Relaxed structures: PdNiGeSi

Biaxial strain was applied to PdNiGeSi in the (001) plane. Positive strain is tensile. Indices refer to the conventional cell of the ordered crystal (Pmn21). The atoms and the rest of the lattice relaxed, so that the only stress is the imposed one.

PdNiGeSi (Pmn21), relaxed in TPSS (VASP):
{"group": "Pmn2_1", "cell": {"a": 3.443, "b": 5.496, "c": 5.949}, "sites": [["Ge", "2a", 0, 0.9204, 0.4145], ["Ni", "2a", 0, 0.267, 0.6891], ["Pd", "2a", 0, 0.7496, 0.8155], ["Si", "2a", 0, 0.4362, 0.0809]]}

PdNiGeSi (Pmn21), +1.5% biaxial strain in the (001) plane, relaxed in PBE (VASP):
{"group": "Pmn2_1", "cell": {"a": 3.528, "b": 5.619, "c": 5.926}, "sites": [["Ge", "2a", 0, 0.9257, 0.412], ["Ni", "2a", 0, 0.2653, 0.6925], ["Pd", "2a", 0, 0.7455, 0.8134], ["Si", "2a", 0, 0.4363, 0.0821]]}

PdNiGeSi (Pmn21), +1.5% biaxial strain in the (001) plane, relaxed in TPSS (VASP):
{"group": "Pmn2_1", "cell": {"a": 3.495, "b": 5.579, "c": 5.857}, "sites": [["Ge", "2a", 0, 0.9229, 0.4107], ["Ni", "2a", 0, 0.2682, 0.6902], ["Pd", "2a", 0, 0.7488, 0.8165], ["Si", "2a", 0, 0.4346, 0.0826]]}

PdNiGeSi (Pmn21), +3% biaxial strain in the (001) plane, relaxed in PBE (VASP):
{"group": "Pmn2_1", "cell": {"a": 3.581, "b": 5.702, "c": 5.833}, "sites": [["Ge", "2a", 0, 0.9287, 0.4081], ["Ni", "2a", 0, 0.266, 0.6938], ["Pd", "2a", 0, 0.7443, 0.8143], ["Si", "2a", 0, 0.4346, 0.0838]]}

PdNiGeSi (Pmn21), +3% biaxial strain in the (001) plane, relaxed in TPSS (VASP):
{"group": "Pmn2_1", "cell": {"a": 3.547, "b": 5.661, "c": 5.758}, "sites": [["Ge", "2a", 0, 0.9255, 0.4062], ["Ni", "2a", 0, 0.2693, 0.6913], ["Pd", "2a", 0, 0.7479, 0.8175], ["Si", "2a", 0, 0.4335, 0.0851]]}

PdNiGeSi (Pmn21), +4.5% biaxial strain in the (001) plane, relaxed in PBE (VASP):
{"group": "Pmn2_1", "cell": {"a": 3.633, "b": 5.785, "c": 5.724}, "sites": [["Ge", "2a", 0, 0.9312, 0.403], ["Ni", "2a", 0, 0.2668, 0.6949], ["Pd", "2a", 0, 0.743, 0.8154], ["Si", "2a", 0, 0.4334, 0.0867]]}

PdNiGeSi (Pmn21), +4.5% biaxial strain in the (001) plane, relaxed in TPSS (VASP):
{"group": "Pmn2_1", "cell": {"a": 3.599, "b": 5.744, "c": 5.644}, "sites": [["Ge", "2a", 0, 0.928, 0.4004], ["Ni", "2a", 0, 0.2711, 0.6925], ["Pd", "2a", 0, 0.7475, 0.8186], ["Si", "2a", 0, 0.4329, 0.0886]]}

PdNiGeSi (Pmn21), +4.5% biaxial strain in the (001) plane, other dimensions held, relaxed in PBE (VASP):
{"group": "Pmn2_1", "cell": {"a": 3.633, "b": 5.785, "c": 6.016}, "sites": [["Ge", "2a", 0, 0.932, 0.4109], ["Ni", "2a", 0, 0.2626, 0.6963], ["Pd", "2a", 0, 0.7391, 0.81], ["Si", "2a", 0, 0.4387, 0.0828]]}

PdNiGeSi (Pmn21), +4.5% biaxial strain in the (001) plane, other dimensions held, relaxed in TPSS (VASP):
{"group": "Pmn2_1", "cell": {"a": 3.599, "b": 5.744, "c": 5.948}, "sites": [["Ge", "2a", 0, 0.9289, 0.4095], ["Ni", "2a", 0, 0.2661, 0.6935], ["Pd", "2a", 0, 0.7431, 0.8135], ["Si", "2a", 0, 0.4369, 0.0835]]}
